Computed properties of HfTaW (P3m1)

This crystal was modelled from HfTaNb (P3m1) by replacing Nb by W.

Method
Structure relaxed by PBEsol in the program VASP. Also run on that structure: G0W0@PBEsol (VASP). Relaxed separately: the machine-learned potential MACE-MPA-0 and r2SCAN (GPAW).

Computing times, on virtual CPUs of a shared Intel Xeon server
Method | k-points | One run
PBEsol (VASP) | 10×10×13 | not given
r2SCAN (GPAW) | 10×10×13 | 94 s on 6 CPUs
HSE06 (VASP) | 8×8×10 | not given
HSE03 (VASP) | 8×8×10 | not given
G0W0@PBEsol (VASP) | 8×8×10 | not given
RPA@r2SCAN (VASP) | n/a | not given
MACE-MPA-0 | n/a | under 1 s on 1 CPU
One run is the wall time to compute the 3-atom cell from scratch, at fixed geometry with those k-points, plus any analysis of its bands, orbitals and charges, which differs between methods. HSE06 (VASP) takes its exact exchange from every second k-point along each axis. HSE03 (VASP) takes its exact exchange from every second k-point along each axis. G0W0@PBEsol (VASP) takes its exchange and screening from every second k-point along each axis. The RPA's time for a cell covers about twenty starts of its program, on the primitive cell and several k-meshes, which count as one run.

The Fermi velocity is from interpolated bands, which at times puts it 10 to 20% too low. The density of states is a broadened average over interpolated bands, and can be 20% or more from the value at the Fermi level itself.

Structure
The crystal is trigonal (P3m1). Its primitive cell in POSCAR format:
HfTaW
1.0
4.6107 0 0
-2.3054 3.993 0
0 0 2.9105
W Hf Ta
1 1 1
Direct
0.6667 0.3333 0.6654
0 0 0.9967
0.3333 0.6667 0.3891

Stability
At 0 K, MACE-MPA-0 finds no imaginary vibration in a supercell of 48 atoms. In PBEsol it is unstable against its elements. The RPA's numerical error is about 5 meV per atom in a crystal with a clear gap and 15 in one without, or at times three times that, so it doesn't resolve smaller differences. In RPA@r2SCAN (VASP), at the PBEsol geometry and so with some strain energy, this crystal's formation energy from the elements is 0.076 eV/atom.

Properties
Formation energy (eV/atom): PBEsol gives 0.042, MACE-MPA-0 gives 0.059, r2SCAN gives 0.055
Volume per atom (Å³): PBEsol gives 17.86, MACE-MPA-0 gives 18.42, r2SCAN gives 18.40
Bulk modulus (GPa): MACE-MPA-0 gives 179
Density of states at E_F (states/eV per atom): PBEsol gives 0.94, G0W0@PBEsol gives 0.85, r2SCAN gives 0.84
Mean Fermi velocity (10⁵ m/s): PBEsol gives 3.9, G0W0@PBEsol gives 4.0, r2SCAN gives 3.9

It has no band gap in PBEsol, and the states at the Fermi level are mainly Hf d, Ta d and W d. It has none in HSE06 or HSE03 either. The hybrid HSE06 in the program VASP disagrees on the density of states at E_F, giving 0.58 states/eV per atom.